Relaxed structures: Cu2CoTi3S8

In Cu2CoTi3S8, one S atom in 16 (next to 1 Cu and 3 Ti) was replaced by P, As or Br. All runs used one cell of 28 atoms, in which the atoms and the lattice relaxed.

Cu2CoTi3S8 (R-3m), spin-polarized, relaxed in r2SCAN:
{"group": "R-3m", "cell": {"a": 6.969, "c": 17.222}, "sites": [["Co", "3a", 0, 0, 0], ["Cu", "6c", 0, 0, 0.3764], ["S", "6c", 0, 0, 0.2462], ["S", "18h", 0.022, 0.511, 0.7491], ["Ti", "9d", 0, 0.5, 0.5]]}

Cu2CoTi3S8 (R-3m), spin-polarized, relaxed in PBEsol:
{"group": "R-3m", "cell": {"a": 6.84, "c": 17.184}, "sites": [["Co", "3a", 0, 0, 0], ["Cu", "6c", 0, 0, 0.3743], ["S", "6c", 0, 0, 0.2462], ["S", "18h", 0.0226, 0.5113, 0.7472], ["Ti", "9d", 0, 0.5, 0.5]]}

P substituting for S (next to 1 Cu and 3 Ti) in Cu2CoTi3S8 (R-3m), 1 in 16, spin-polarized, relaxed in r2SCAN:
28
Lattice="-3.4768 6.022 0 3.4768 6.022 0 0 -4.0146 -11.5207" pbc="T T T"
Co 0 8.029 -11.511
Cu 0 0 -10.811
S 0 -2.122 -10.114
S -1.838 1.061 -10.114
S 1.838 1.061 -10.114
S 0 4.015 -10.012
Ti -1.772 2.992 -8.653
Ti 1.772 2.992 -8.653
Ti 0 6.061 -8.653
P 0 8.029 -7.255
S 0 2.16 -7.159
S -1.606 4.942 -7.159
S 1.606 4.942 -7.159
Cu 0 0 -6.494
Co 0 4.015 -5.756
Cu 0 8.029 -5.038
S -1.616 3.082 -4.346
S 1.616 3.082 -4.346
S 0 5.881 -4.346
S 0 0 -4.248
Ti 0 2 -2.874
Ti -1.745 5.022 -2.874
Ti 1.745 5.022 -2.874
S 0 4.015 -1.521
S -1.852 6.96 -1.415
S 1.852 6.96 -1.415
S 0 10.168 -1.415
Cu 0 8.029 -0.723

P substituting for S (next to 1 Cu and 3 Ti) in Cu2CoTi3S8 (R-3m), 1 in 16, spin-polarized, relaxed in PBEsol:
28
Lattice="-3.4191 5.922 0 3.4191 5.922 0 0 -3.948 -11.4556" pbc="T T T"
Co 0 7.896 -11.334
Cu 0 0 -10.831
S 0 -2.046 -10.054
S -1.772 1.023 -10.054
S 1.772 1.023 -10.054
S 0 3.948 -9.998
Ti -1.737 2.945 -8.639
Ti 1.737 2.945 -8.639
Ti 0 5.953 -8.639
P 0 7.896 -7.244
S 0 2.168 -7.071
S -1.541 4.838 -7.071
S 1.541 4.838 -7.071
Cu 0 0 -6.487
Co 0 3.948 -5.597
Cu 0 7.896 -5.068
S 0 0 -4.27
S -1.641 3 -4.308
S 1.641 3 -4.308
S 0 5.843 -4.308
Ti 0 1.982 -2.903
Ti -1.702 4.931 -2.903
Ti 1.702 4.931 -2.903
S 0 3.948 -1.55
S -1.873 6.815 -1.349
S 1.873 6.815 -1.349
S 0 10.058 -1.349
Cu 0 7.896 -0.753

As substituting for S (next to 1 Cu and 3 Ti) in Cu2CoTi3S8 (R-3m), 1 in 16, spin-polarized, relaxed in r2SCAN:
28
Lattice="-3.4845 6.0353 0 3.4845 6.0353 0 0 -4.0235 -11.5533" pbc="T T T"
Cu 0 0 -10.826
S 0 -2.127 -10.145
S -1.842 1.064 -10.145
S 1.842 1.064 -10.145
S 0 4.024 -10.067
Ti -1.752 3.012 -8.716
Ti 1.752 3.012 -8.716
Ti 0 6.046 -8.716
S 0 2.162 -7.196
S -1.612 4.954 -7.196
S 1.612 4.954 -7.196
As 0 8.047 -7.212
Cu 0 0 -6.51
Co 0 4.024 -5.798
Cu 0 8.047 -4.899
S -1.593 3.104 -4.353
S 1.593 3.104 -4.353
S 0 5.863 -4.353
S 0 0 -4.251
Ti 0 1.997 -2.863
Ti -1.755 5.037 -2.863
Ti 1.755 5.037 -2.863
S 0 4.024 -1.509
S -1.842 6.984 -1.437
S 1.842 6.984 -1.437
S 0 10.174 -1.437
Cu 0 8.047 -0.747
Co 0 0 -0.017

As substituting for S (next to 1 Cu and 3 Ti) in Cu2CoTi3S8 (R-3m), 1 in 16, spin-polarized, relaxed in PBEsol:
28
Lattice="-3.4231 5.929 0 3.4231 5.929 0 0 -3.9527 -11.5041" pbc="T T T"
Cu 0 0 -10.767
S 0 -2.151 -10.162
S -1.862 1.075 -10.162
S 1.862 1.075 -10.162
S 0 3.953 -9.994
Ti -1.696 2.974 -8.643
Ti 1.696 2.974 -8.643
Ti 0 5.911 -8.643
S 0 2.07 -7.17
S -1.63 4.894 -7.17
S 1.63 4.894 -7.17
As 0 7.905 -7.135
Cu 0 0 -6.407
Co 0 3.953 -5.864
Cu 0 7.905 -4.845
S -1.536 3.066 -4.377
S 1.536 3.066 -4.377
S 0 5.727 -4.377
S 0 0 -4.208
Ti 0 1.966 -2.839
Ti -1.72 4.946 -2.839
Ti 1.72 4.946 -2.839
S 0 3.953 -1.473
S -1.788 6.873 -1.417
S 1.788 6.873 -1.417
S 0 9.97 -1.417
Cu 0 7.905 -0.672
Co 0 0 -0.115

Br substituting for S (next to 1 Cu and 3 Ti) in Cu2CoTi3S8 (R-3m), 1 in 16, spin-polarized, relaxed in r2SCAN:
28
Lattice="-3.5158 6.0895 0 3.5158 6.0895 0 0 -4.0596 -11.5349" pbc="T T T"
Cu 0 0 -10.745
S 0 -2.234 -10.125
S -1.935 1.117 -10.125
S 1.935 1.117 -10.125
S 0 4.06 -10.094
Ti -1.644 3.111 -8.659
Ti 1.644 3.111 -8.659
Ti 0 5.958 -8.659
S 0 2.03 -7.358
S -1.757 5.074 -7.358
S 1.757 5.074 -7.358
Br 0 8.119 -7.102
Cu 0 0 -6.435
Co 0 4.06 -6.268
Cu 0 8.119 -4.414
S -1.621 3.124 -4.293
S 1.621 3.124 -4.293
S 0 5.931 -4.293
S 0 0 -4.222
Ti 0 2.064 -2.875
Ti -1.728 5.058 -2.875
Ti 1.728 5.058 -2.875
S 0 4.06 -1.469
S -1.894 7.026 -1.408
S 1.894 7.026 -1.408
S 0 10.307 -1.408
Cu 0 8.119 -0.808
Co 0 0 -0.01

Br substituting for S (next to 1 Cu and 3 Ti) in Cu2CoTi3S8 (R-3m), 1 in 16, spin-polarized, relaxed in PBEsol:
28
Lattice="-3.4566 5.987 0 3.4566 5.987 0 0 -3.9913 -11.4168" pbc="T T T"
Cu 0 0 -10.626
S 0 -2.21 -10.04
S -1.914 1.105 -10.04
S 1.914 1.105 -10.04
S 0 3.991 -9.976
Ti -1.619 3.057 -8.546
Ti 1.619 3.057 -8.546
Ti 0 5.861 -8.546
S 0 1.996 -7.236
S -1.728 4.989 -7.236
S 1.728 4.989 -7.236
Br 0 7.983 -7.014
Cu 0 0 -6.336
Co 0 3.991 -6.172
Cu 0 7.983 -4.46
S -1.557 3.092 -4.324
S 1.557 3.092 -4.324
S 0 5.789 -4.324
S 0 0 -4.165
Ti 0 2.022 -2.832
Ti -1.706 4.976 -2.832
Ti 1.706 4.976 -2.832
S 0 3.991 -1.433
S -1.837 6.922 -1.397
S 1.837 6.922 -1.397
S 0 10.104 -1.397
Cu 0 7.983 -0.756
Co 0 0 -0.066
